Relaxed structures: HfGe3O8

One point defect at a time was put into HfGe3O8: O vacancy (site 1 of 4); O vacancy (site 2 of 4). The perfect cell has 48 atoms. Its lattice was held, and the atoms relaxed.

HfGe3O8 (P2/m), relaxed in r2SCAN+D3(BJ)-ATM:
{"group": "P2/m", "cell": {"a": 4.5, "b": 2.958, "c": 9.058, "beta": 90.28}, "sites": [["Ge", "1a", 0, 0, 0], ["Ge", "2n", 0.4999, 0.5, 0.7639], ["Hf", "1c", 0, 0, 0.5], ["O", "2m", 0.3056, 0, 0.8574], ["O", "2m", 0.3133, 0, 0.3301], ["O", "2n", 0.1897, 0.5, 0.0946], ["O", "2n", 0.2167, 0.5, 0.6096]]}

A neutral O vacancy (site 1 of 4) in HfGe3O8 (P2/m), 48-atom cell, relaxed in r2SCAN:
47
Lattice="4.5095 -5.9273 0.013 4.5095 5.9273 0.013 -4.4837 0 9.0616" pbc="T T T"
Ge 4.556 2.942 0.047
O 3.692 -4.44 0.812
O 3.642 -1.496 0.829
O 3.658 1.466 0.854
O 3.673 4.458 0.9
O 5.872 -2.997 1.279
O 5.871 -0.061 1.288
O 1.395 -0.004 1.258
O 5.913 2.923 1.341
Ge 2.236 -1.502 2.112
Ge 6.693 -1.546 2.066
Ge 2.26 1.447 2.127
Ge 2.427 -4.556 2.28
O 3.113 -2.842 3.041
O 3.074 -0.01 3.003
O 3.071 2.931 2.979
O 0.881 -1.423 3.482
O 0.927 1.463 3.497
O 5.576 -1.428 3.584
O 5.474 1.476 3.624
Hf 4.535 -2.937 4.517
Hf 4.491 0.019 4.543
Hf 4.507 2.976 4.504
Hf 0.11 0.017 4.655
O -1 -1.452 5.476
O -0.972 1.501 5.488
O 3.522 1.505 5.542
O 3.557 -1.489 5.558
O 1.432 -2.945 6.054
O 1.453 0 6.091
O 5.923 0.008 6.088
O 1.419 2.967 6.074
Ge -2.255 -1.467 6.895
Ge -2.238 1.489 6.897
Ge 2.314 -1.517 6.955
Ge 2.295 1.508 6.953
O -1.357 -2.943 7.744
O -1.34 0.002 7.734
O 3.157 -0.007 7.78
O -1.339 2.95 7.784
O 0.889 -4.443 8.173
O 0.885 -1.499 8.185
O 0.894 1.474 8.21
O 0.881 4.44 8.222
Ge 0.038 -5.919 9.044
Ge 0.015 -2.967 9.029
Ge 0.023 -0.017 9.058

A neutral O vacancy (site 1 of 4) in HfGe3O8 (P2/m), 48-atom cell, relaxed in PBEsol:
47
Lattice="4.5241 -5.9417 0.0116 4.5241 5.9417 0.0116 -4.501 0 9.0788" pbc="T T T"
Ge 4.563 2.95 0.035
O 3.715 -4.453 0.826
O 3.656 -1.499 0.834
O 3.67 1.475 0.855
O 3.702 4.465 0.896
O 5.902 -2.988 1.294
O 1.409 -0.004 1.26
O 5.887 -0.043 1.283
O 5.934 2.926 1.343
Ge 2.249 -1.496 2.125
Ge 6.739 -1.526 2.096
Ge 2.264 1.459 2.135
Ge 2.377 -4.529 2.234
O 3.119 -2.858 3.046
O 3.085 -0.005 3.018
O 3.087 2.929 3.001
O 0.88 -1.429 3.495
O 0.908 1.455 3.502
O 5.576 -1.433 3.608
O 5.502 1.467 3.641
Hf 4.547 -2.949 4.517
Hf 4.525 2.976 4.512
Hf 4.5 0.013 4.555
Hf 0.121 0.011 4.678
O -1 -1.461 5.475
O -0.981 1.496 5.478
O 3.537 1.51 5.549
O 3.565 -1.501 5.559
O 1.429 -2.955 6.059
O 1.459 -0.001 6.104
O 5.932 0.004 6.095
O 1.419 2.969 6.074
Ge -2.264 -1.475 6.9
Ge -2.25 1.489 6.9
Ge 2.322 -1.524 6.964
Ge 2.307 1.515 6.964
O -1.348 0 7.739
O -1.364 -2.949 7.762
O 3.164 -0.006 7.794
O -1.35 2.952 7.792
O 0.889 -4.453 8.19
O 0.884 -1.502 8.197
O 0.89 1.482 8.218
O 0.883 4.447 8.231
Ge 0.041 -5.937 9.058
Ge 0.024 -2.971 9.053
Ge 0.014 -0.015 9.068

A neutral O vacancy (site 1 of 4) in HfGe3O8 (P2/m), 48-atom cell, relaxed in r2SCAN+D3(BJ)-ATM:
47
Lattice="4.4997 -5.9169 0.0111 4.4997 5.9169 0.0111 -4.4776 0 9.0472" pbc="T T T"
Ge 4.546 2.937 0.045
O 3.681 -4.433 0.811
O 3.635 -1.492 0.828
O 3.65 1.464 0.851
O 3.666 4.451 0.896
O 5.86 -2.989 1.276
O 5.86 -0.057 1.286
O 1.391 -0.004 1.255
O 5.9 2.916 1.335
Ge 2.23 -1.502 2.105
Ge 6.683 -1.54 2.064
Ge 2.255 1.445 2.121
Ge 2.426 -4.554 2.281
O 3.107 -2.842 3.032
O 3.069 -0.011 2.994
O 3.068 2.926 2.972
O 0.881 -1.421 3.474
O 0.927 1.461 3.489
O 5.566 -1.425 3.577
O 5.467 1.472 3.613
Hf 4.526 -2.931 4.507
Hf 4.477 0.019 4.533
Hf 4.499 2.97 4.495
Hf 0.096 0.018 4.637
O -1.003 -1.452 5.465
O 3.544 -1.487 5.545
O -0.975 1.5 5.479
O 3.51 1.503 5.529
O 1.423 -2.94 6.044
O 1.44 0.001 6.075
O 5.905 0.009 6.077
O 1.411 2.962 6.064
Ge -2.253 -1.464 6.886
Ge 2.303 -1.512 6.94
Ge -2.235 1.487 6.888
Ge 2.285 1.504 6.937
O -1.356 -2.938 7.731
O -1.34 0.002 7.722
O 3.146 -0.006 7.763
O -1.339 2.946 7.772
O 0.883 -4.434 8.16
O 0.88 -1.495 8.172
O 0.888 1.471 8.194
O 0.876 4.432 8.206
Ge 0.033 -5.909 9.028
Ge 0.012 -2.961 9.015
Ge 0.021 -0.015 9.043

A neutral O vacancy (site 2 of 4) in HfGe3O8 (P2/m), 48-atom cell, relaxed in r2SCAN:
47
Lattice="4.5095 -5.9273 0.013 4.5095 5.9273 0.013 -4.4837 0 9.0616" pbc="T T T"
Ge 4.492 3.015 0.036
Ge 4.492 5.875 0.036
O 3.651 -4.425 0.877
O 3.665 -1.482 0.87
O 3.651 1.462 0.877
O 5.909 -2.955 1.293
O 1.385 -0.016 1.326
O 5.909 -0.009 1.293
O 5.895 2.98 1.339
Ge 2.269 1.476 2.145
Ge 2.284 -1.482 2.16
Ge 6.71 -1.482 2.202
Ge 6.779 1.488 2.158
O 3.114 -2.963 3.02
O -1.376 -0.025 2.952
O 3.114 -0.001 3.02
O 3.133 2.988 2.965
O 0.996 1.5 3.542
O 1.006 -1.482 3.563
O 5.489 -1.482 3.575
O 5.505 1.463 3.555
Hf 0.03 -2.967 4.528
Hf 0.03 0.003 4.528
Hf 4.51 0.005 4.575
Hf 0.001 2.959 4.562
O -0.959 -1.482 5.504
O 3.54 -1.482 5.548
O -0.965 1.472 5.524
O 3.545 1.491 5.537
O 1.421 -2.968 6.078
O 1.421 0.004 6.078
O 5.946 0.01 6.081
O 1.437 2.954 6.068
Ge -2.213 -1.482 6.902
Ge 2.255 -1.482 6.936
Ge -2.25 1.476 6.936
Ge 2.26 1.488 6.949
O -1.344 -2.97 7.76
O -1.344 0.006 7.76
O 3.122 -0.011 7.794
O -1.388 2.975 7.781
O 0.868 -4.473 8.235
O 0.861 -1.482 8.208
O 0.868 1.509 8.235
O 0.918 4.445 8.18
Ge 0.019 -2.972 9.063
Ge 0.019 0.008 9.063

A neutral O vacancy (site 2 of 4) in HfGe3O8 (P2/m), 48-atom cell, relaxed in PBEsol:
47
Lattice="4.5241 -5.9417 0.0116 4.5241 5.9417 0.0116 -4.501 0 9.0788" pbc="T T T"
Ge 4.512 3.017 0.031
Ge 4.512 5.895 0.031
O 3.67 -4.434 0.882
O 3.683 -1.485 0.875
O 3.67 1.463 0.882
O 5.939 -2.958 1.29
O 1.393 -0.016 1.333
O 5.939 -0.013 1.29
O 5.917 2.987 1.345
Ge 2.294 -1.485 2.169
Ge 6.716 -1.485 2.223
Ge 2.278 1.48 2.153
Ge 6.802 1.491 2.164
O 3.127 -2.97 3.033
O -1.374 -0.031 2.956
O 3.127 0 3.033
O 3.15 3.001 2.968
O 1.008 -1.485 3.578
O 5.496 -1.485 3.595
O 0.993 1.509 3.555
O 5.517 1.462 3.567
Hf 0.032 -2.974 4.533
Hf 0.032 0.003 4.533
Hf 4.518 0.007 4.587
Hf -0.006 2.964 4.576
O -0.961 -1.485 5.5
O -0.967 1.47 5.525
O 3.557 1.501 5.537
O 3.553 -1.485 5.553
O 1.419 -2.974 6.08
O 1.419 0.004 6.08
O 5.959 0.013 6.084
O 1.435 2.958 6.072
Ge -2.221 -1.485 6.907
Ge 2.256 -1.485 6.943
Ge -2.261 1.48 6.944
Ge 2.263 1.491 6.956
O -1.355 -2.978 7.771
O -1.355 0.007 7.771
O 3.121 -0.011 7.806
O -1.403 2.982 7.794
O 0.864 -4.482 8.248
O 0.853 -1.485 8.216
O 0.864 1.512 8.248
O 0.917 4.456 8.188
Ge 0.015 -2.978 9.078
Ge 0.015 0.007 9.078

A neutral O vacancy (site 2 of 4) in HfGe3O8 (P2/m), 48-atom cell, relaxed in r2SCAN+D3(BJ)-ATM:
47
Lattice="4.4997 -5.9169 0.0111 4.4997 5.9169 0.0111 -4.4776 0 9.0472" pbc="T T T"
Ge 4.478 3.009 0.037
Ge 4.478 5.867 0.037
O 3.641 -4.418 0.873
O 3.655 -1.479 0.866
O 3.641 1.459 0.873
O 5.895 -2.953 1.287
O 1.377 -0.017 1.322
O 5.895 -0.005 1.287
O 5.877 2.975 1.333
Ge 2.262 1.473 2.14
Ge 2.276 -1.479 2.155
Ge 6.713 -1.479 2.179
Ge 6.762 1.486 2.151
O -1.371 -0.019 2.948
O 3.107 -2.957 3.01
O 3.107 -0.001 3.01
O 3.128 2.978 2.959
O 0.996 1.495 3.536
O 5.495 1.463 3.547
O 1.004 -1.479 3.557
O 5.485 -1.479 3.558
Hf 0.025 -2.962 4.523
Hf 0.025 0.004 4.523
Hf 0.003 2.956 4.547
Hf 4.503 0.003 4.559
O -0.961 -1.479 5.498
O 3.531 -1.479 5.536
O -0.965 1.474 5.517
O 3.534 1.484 5.528
O 1.414 -2.963 6.069
O 1.414 0.005 6.069
O 5.93 0.008 6.07
O 1.43 2.951 6.058
Ge -2.215 -1.479 6.895
Ge 2.248 -1.479 6.923
Ge -2.248 1.473 6.925
Ge 2.252 1.485 6.936
O -1.346 -2.964 7.749
O -1.346 0.006 7.749
O 3.112 -0.012 7.783
O -1.388 2.971 7.772
O 0.862 -4.466 8.219
O 0.857 -1.479 8.193
O 0.862 1.507 8.219
O 0.906 4.438 8.17
Ge 0.016 -2.967 9.047
Ge 0.016 0.008 9.047

A neutral O vacancy (site 2 of 4) in HfGe3O8 (P2/m), 48-atom cell, relaxed in HSE06:
47
Lattice="4.5017 -5.9171 0.0135 4.5017 5.9171 0.0135 -4.4748 0 9.0578" pbc="T T T"
Ge 4.483 3.028 0.04
Ge 4.483 5.848 0.04
O 3.646 -4.423 0.874
O 3.661 -1.479 0.867
O 3.646 1.464 0.874
O 5.903 -2.94 1.295
O 1.387 -0.014 1.329
O 5.903 -0.018 1.295
O 5.889 2.973 1.343
Ge 2.267 1.474 2.14
Ge 2.284 -1.479 2.156
Ge 6.665 -1.479 2.228
Ge 6.769 1.484 2.153
O -1.377 -0.038 2.939
O 3.107 -2.961 3.018
O 3.107 0.003 3.018
O 3.125 2.997 2.953
O 0.993 1.504 3.538
O 1.01 -1.479 3.56
O 5.464 -1.479 3.587
O 5.495 1.454 3.551
Hf 0.035 -2.961 4.52
Hf 0.035 0.003 4.52
Hf 4.493 0.009 4.586
Hf -0.009 2.949 4.573
O -0.955 -1.479 5.495
O 3.529 -1.479 5.55
O -0.965 1.461 5.52
O 3.536 1.498 5.533
O 1.42 -2.964 6.077
O 1.42 0.005 6.077
O 5.941 0.012 6.081
O 1.439 2.947 6.067
Ge -2.202 -1.479 6.897
Ge 2.247 -1.479 6.939
Ge -2.247 1.473 6.938
Ge 2.254 1.485 6.951
O -1.335 -2.967 7.751
O -1.335 0.009 7.751
O 3.118 -0.01 7.784
O -1.384 2.969 7.77
O 0.871 -4.467 8.24
O 0.861 -1.479 8.208
O 0.871 1.509 8.24
O 0.937 4.438 8.168
Ge 0.02 -2.971 9.058
Ge 0.02 0.012 9.058
